Tetragonal V2Pd5Rh from first principles

V2Pd5Rh was built from VPd3 (Pm-3m) by replacing 16.7% of the Pd by Ni in an ordered pattern, then replacing Ni by Rh.

How was it computed?
The geometry is from r2SCAN (our DFT code, 500 eV cutoff) under symmetry constraints. Values from PBEsol (our DFT code) and the machine-learned potential SevenNet-l3i5 follow a separate relaxation.

Computing times, on virtual CPUs of a shared AMD EPYC server
Method | k-points | One run
r2SCAN (our DFT code) | 9×9×9 | 2.6 min on 1 CPU
PBEsol (our DFT code) | 9×9×9 | 94 s on 1 CPU
r2SCAN (our DFT code, second run) | 9×9×9 | 1.7 min on 1 CPU
SevenNet-l3i5 | n/a | under 1 s on 1 CPU
PBEsol+DMFT (w2dynamics) | 8×8×8 | not given
One run is the wall time to compute the 8-atom cell from scratch, at fixed geometry with those k-points, plus any analysis of its bands, orbitals and charges, which differs between methods. DMFT's k-points and times are for primitive cells, which can have fewer atoms, and one run covers its bands and all the iterations of its loop.

r2SCAN tends to overstate a metal's moments. The density of states is a broadened average over interpolated bands, and can be 20% or more from the value at the Fermi level itself. Bulk V2Pd5Rh was computed with parallel spins. At its relaxed geometry under PBEsol, the lower of two antiparallel starts ends within 15 meV per magnetic atom, so the true order is left open. That test may not hold for r2SCAN, which finds much larger moments.

Where are the atoms?
{"space_group": "I4/mmm (No. 139)", "abc_angstrom": [5.397, 5.397, 7.885], "angles": [90, 90, 90], "sites": [["V", "4c", 0, 0.5, 0], ["Rh", "2b", 0, 0, 0.5], ["Pd", "2a", 0, 0, 0], ["Pd", "8f", 0.25, 0.25, 0.25]]}

What is known of its stability?
At 0 K, r2SCAN finds no imaginary vibration at the zone centre, though PBEsol finds it unstable, with imaginary vibration at the zone centre (down to 39i cm⁻¹).

What does the calculation predict?
Property | Method and value
Formation energy (eV/atom) | PBEsol gives −0.244, SevenNet-l3i5 gives −0.231
Spin moment per atom (μB) | PBEsol gives 0.19
Volume per atom (Å³) | PBEsol gives 13.96, SevenNet-l3i5 gives 14.69
Bulk modulus (GPa) | PBEsol gives 225, SevenNet-l3i5 gives 196
Density of states at E_F (states/eV per atom) | PBEsol gives 1.12
Shear modulus (GPa) | PBEsol gives 103, SevenNet-l3i5 gives 75

VdW-DF2 in the program VASP disagrees on the volume per atom, giving 15.89 Å³. Dynamical mean-field theory (PBEsol+DMFT in w2dynamics; U = 5.1 eV and J = 0.7 eV on Pd d; U = 4.5 eV and J = 0.67 eV on Rh d; U = 4.9 eV and J = 0.64 eV on V d) describes the paramagnet at 600 K. Such results depend on U and J. The paramagnet is a metal whose quasiparticles are damped, so its mass enhancement is rough. It has a mass enhancement of 1.9 and unscreened d moments of up to 1.2 μB.